Crystal record: CsNa2SbSeS3 (Cm)

This crystal was modelled from CsNa2SbSe4 (I-42m) by replacing 75% of the Se by S in an ordered pattern.

r2SCAN: meta-GGA DFT (our DFT code), gave the structure
HSE06: hybrid DFT (VASP), at the r2SCAN geometry
PBEsol: plane-wave DFT (our DFT code), relaxed for itself

Computing times, on virtual CPUs of a shared Intel Xeon server
Method | k-points | One run
r2SCAN (our DFT code) | 4×4×4 | 2 min on 1 CPU
PBEsol (our DFT code) | 4×4×4 | 75 s on 1 CPU
r2SCAN+SOC (our DFT code) | 4×4×4 | 3 min on 2 CPUs
HSE06 (VASP) | 3×3×3 | not given
DD-r2SCANH (VASP) | 3×3×3 | not given
One run is the wall time to compute the 8-atom cell from scratch, at fixed geometry with those k-points, plus any analysis of its bands, orbitals and charges, which differs between methods. One run of DD-r2SCANH (VASP) leaves out the run for its permittivity.

Spin-orbit coupling is left out of the properties listed below, though the crystal holds Sb. The formation energy's elemental references include the S8 molecule.

The crystal is monoclinic (Cm). Its primitive cell in POSCAR format:
CsNa2SbSeS3
1.0
-3.7428 3.7428 4.4471
3.7896 -3.7896 4.5258
3.636 3.6828 -4.4864
Na S Se Sb Cs
2 3 1 1 1
Direct
0.777 0.2751 0.5164
0.2606 0.7587 0.4836
0.5335 0.5242 0.3708
0.1627 0.1534 0.6292
0.8314 0.4621 0
0.447 0.8315 0
0.4978 0.4895 0
0.9899 0.0056 0

Property | r2SCAN | HSE06 | PBEsol
Band gap (eV) | 2.52 | 3.25 | 2.02
Formation energy (eV/atom) | −1.008 | n/a | −0.822
Volume per atom (Å³) | 30.91 | n/a | 29.96
Mean static permittivity | 6.9 | n/a | 7.9
Bulk modulus (GPa) | n/a | n/a | 19
Harmonic-mean electron mass (m_e) | 0.990 | n/a | n/a

In r2SCAN the gap is direct; the valence edge is mainly S p and Se p; the conduction edge is mainly S p and Sb s. SOGGA11 in the program VASP disagrees on the harmonic-mean electron mass, giving 1.990 m_e. The hybrid DD-r2SCANH in the program VASP disagrees on the band gap, giving 4.30 eV.

At 0 K, r2SCAN finds no imaginary vibration at the zone centre.